Triclinic SrBiVO5 from first principles

The starting structure is a calculated one from the Open Quantum Materials Database.

VASP relaxed the cell in HSE06, with PBE PAW potentials (O, V_sv, Sr_sv, Bi_d), a 520 eV cutoff, Gaussian smearing of 0.02 eV, 25% exact exchange screened at 0.2 1/Å, and energies, forces and stresses corrected to twice the k-points along each axis by r2SCAN's change. That geometry also served for local-orbital LDA+U (SIESTA; U = 2.5 eV on V 3d). A copy was also relaxed with r2SCAN (VASP).

Computing times, on virtual CPUs of a shared Intel Xeon server
Method | k-points | One run
HSE06 (VASP) | 2×2×2 | not given
r2SCAN (VASP) | 5×4×5 | not given
LDA+U (SIESTA) | 5×4×5 | 1.8 min on 4 CPUs
MS1 (VASP) | 5×4×5 | not given
One run is the wall time to compute the 16-atom cell from scratch, at fixed geometry with those k-points, plus any analysis of its bands, orbitals and charges, which differs between methods. Semilocal runs correct the energies, forces and stresses of HSE06 (VASP) for a coarse k-mesh, and a single run's time leaves them out.

Spin-orbit coupling is left out of the properties listed below, though the crystal holds Bi. The HSE06 k-mesh is coarse, which can put its gap about 0.1 eV off.

The crystal is triclinic (P-1). Its primitive cell in extended XYZ format, in Å:
16
Lattice="5.8698 -0.2138 0.0356 -1.0077 7.0451 0.0491 -2.6915 -2.3156 6.2629" pbc="T T T"
O -0.718 2.372 1.37
O 2.889 2.144 4.977
O -1.668 0.133 3.905
O 3.839 4.382 2.442
O -2.079 4.728 6.121
O 4.25 -0.213 0.227
O -0.16 3.256 3.987
O 2.331 1.26 2.361
O 0.616 4.854 1.939
O 1.554 -0.338 4.408
V -0.602 3.733 2.399
V 2.773 0.783 3.949
Sr 0.088 -0.018 2.041
Sr 2.083 4.533 4.307
Bi -0.981 2.954 6.09
Bi 3.152 1.562 0.258

Property | HSE06 | r2SCAN | LDA+U
Band gap (eV) | 4.14 | 3.13 | 3.06
Formation energy (eV/atom) | −2.416 | −2.556 | n/a
Volume per atom (Å³) | 16.19 | 15.89 | n/a
Harmonic-mean hole mass (m_e) | n/a | 2.16 | n/a

In HSE06 the gap is indirect; the valence edge is mainly O p.

At 0 K, the machine-learned potential PET-OMat-S+D3(BJ) finds no imaginary vibration in a supercell of 32 atoms.